Relaxed structures: GaAlO3

Shear strain was applied to GaAlO3 between [11-20] and [1-100]. The strain is the decrease of the right angle between them, in hundredths of a radian. Only the atoms relaxed in the strained cells.

GaAlO3 (R32), relaxed in PBEsol (VASP):
{"group": "R32", "cell": {"a": 4.893, "c": 26.483}, "sites": [["Al", "6c", 0, 0, 0.3014], ["Al", "6c", 0, 0, 0.4481], ["Ga", "6c", 0, 0, 0.0521], ["Ga", "6c", 0, 0, 0.1974], ["O", "9d", 0, 0.3158, 0], ["O", "9e", 0, 0.2935, 0.5], ["O", "18f", 0.0127, 0.702, 0.2506]]}

GaAlO3 (R32), +1.5% shear strain between [11-20] and [1-100], relaxed in PBEsol (VASP):
20
Lattice="2.4145 -4.2187 0 4.8926 0.0367 0 -2.4569 -1.4307 8.8278" pbc="T T T"
Ga 2.43 -1.311 0.327
O 5.583 -3.948 1.139
O 3.436 -2.716 1.144
O 0.704 -1.498 1.139
Ga 2.421 -4.135 1.955
Al 4.868 -2.711 2.514
O 3.906 -4.076 3.359
O 1.633 -2.882 3.364
O 4.188 -1.205 3.365
Ga 2.444 -1.318 4.176
Al 2.41 -4.138 4.709
O 0.74 -4.226 5.553
O 3.2 -2.647 5.553
O 0.891 -1.325 5.557
Al -0.015 -2.743 6.4
Ga 2.429 -1.318 6.933
O 4.072 -3.976 7.748
O 1.467 -2.79 7.743
O -0.712 -1.433 7.748
Al 2.419 -4.141 8.595

GaAlO3 (R32), +3% shear strain between [11-20] and [1-100], relaxed in PBEsol (VASP):
20
Lattice="2.3827 -4.2004 0 4.8926 0.0734 0 -2.4675 -1.4491 8.8278" pbc="T T T"
Ga 2.414 -1.289 0.326
O 5.556 -3.908 1.137
O 3.416 -2.688 1.148
O 0.69 -1.494 1.137
Ga 2.396 -4.113 1.955
Al 4.844 -2.676 2.514
O 3.877 -4.049 3.356
O 1.61 -2.869 3.366
O 4.181 -1.173 3.366
Ga 2.441 -1.303 4.176
Al 2.373 -4.118 4.708
O 0.708 -4.221 5.551
O 3.181 -2.624 5.552
O 0.881 -1.317 5.56
Al -0.031 -2.741 6.4
Ga 2.412 -1.304 6.933
O 4.042 -3.945 7.75
O 1.445 -2.781 7.74
O -0.725 -1.437 7.749
Al 2.392 -4.125 8.595

GaAlO3 (R32), +4.5% shear strain between [11-20] and [1-100], relaxed in PBEsol (VASP):
20
Lattice="2.3509 -4.182 0 4.8926 0.1101 0 -2.4781 -1.4674 8.8278" pbc="T T T"
Ga 2.398 -1.266 0.326
O 5.529 -3.867 1.135
O 0.677 -1.49 1.135
O 3.395 -2.659 1.152
Ga 2.371 -4.09 1.954
Al 4.82 -2.642 2.513
O 3.847 -4.022 3.353
O 1.588 -2.855 3.366
O 4.174 -1.14 3.368
Ga 2.438 -1.288 4.176
Al 2.336 -4.098 4.708
O 0.675 -4.215 5.549
O 3.162 -2.6 5.551
O 0.871 -1.309 5.563
Al -0.046 -2.739 6.4
Ga 2.394 -1.29 6.933
O 1.422 -2.772 7.736
O 4.013 -3.914 7.752
O -0.74 -1.441 7.751
Al 2.364 -4.108 8.596
